Relaxed structures: Hf2ZrS4Se2

Sheets with different numbers of layers were taken from layered Hf2ZrS4Se2, stacked as in the bulk. Each sheet stands free in vacuum, and its atoms and in-plane lattice relaxed.

A sheet of Hf2ZrS4Se2 (C2/m), 1 layer, relaxed in r2SCAN+D3(BJ) (VASP):
9
Lattice="3.6869 0 0 -1.8435 9.566 0 0 0 16.222" pbc="T T F"
Se 0 5.301 6.527
S 1.843 2.143 6.703
S 1.843 8.502 6.678
Zr 1.843 0 8.111
Hf 0 3.155 8.113
Hf 1.843 6.411 8.109
S 0 1.064 9.544
S 0 7.423 9.519
Se 1.843 4.265 9.695

A sheet of Hf2ZrS4Se2 (C2/m), 2 layers, relaxed in r2SCAN+D3(BJ) (VASP):
18
Lattice="3.6833 0 0 -1.8417 9.5564 0 0 0 22.0922" pbc="T T F"
Se 0 5.298 6.448
S 1.842 2.136 6.631
S 1.842 8.503 6.614
Hf 0 3.153 8.037
Hf 1.842 6.407 8.031
Zr 1.842 0.002 8.055
S 0 7.41 9.449
S 0 1.072 9.484
Se 1.842 4.263 9.615
Se 1.842 8.47 12.477
S 1.842 2.105 12.609
S 0 5.324 12.643
Zr 0 3.175 14.037
Hf 1.842 0.024 14.056
Hf 1.842 6.326 14.061
S 0 1.041 15.461
S 1.842 4.231 15.479
Se 0 7.436 15.644

A sheet of Hf2ZrS4Se2 (C2/m), 2 layers, relaxed in PBE+D3(BJ) (VASP):
18
Lattice="3.658 0 0 -1.829 9.4841 0 0 0 22.0922" pbc="T T F"
Se 0 5.258 6.473
S 1.829 2.116 6.667
S 1.829 8.444 6.653
Zr 1.829 0.002 8.115
Hf 0 3.129 8.093
Hf 1.829 6.36 8.089
S 0 7.355 9.528
S 0 1.062 9.562
Se 1.829 4.232 9.7
Se 1.829 8.405 12.392
S 1.829 2.091 12.53
S 0 5.282 12.564
Hf 1.829 0.024 14
Zr 0 3.15 13.977
Hf 1.829 6.277 14.004
S 0 1.037 15.426
S 1.829 4.193 15.439
Se 0 7.379 15.619
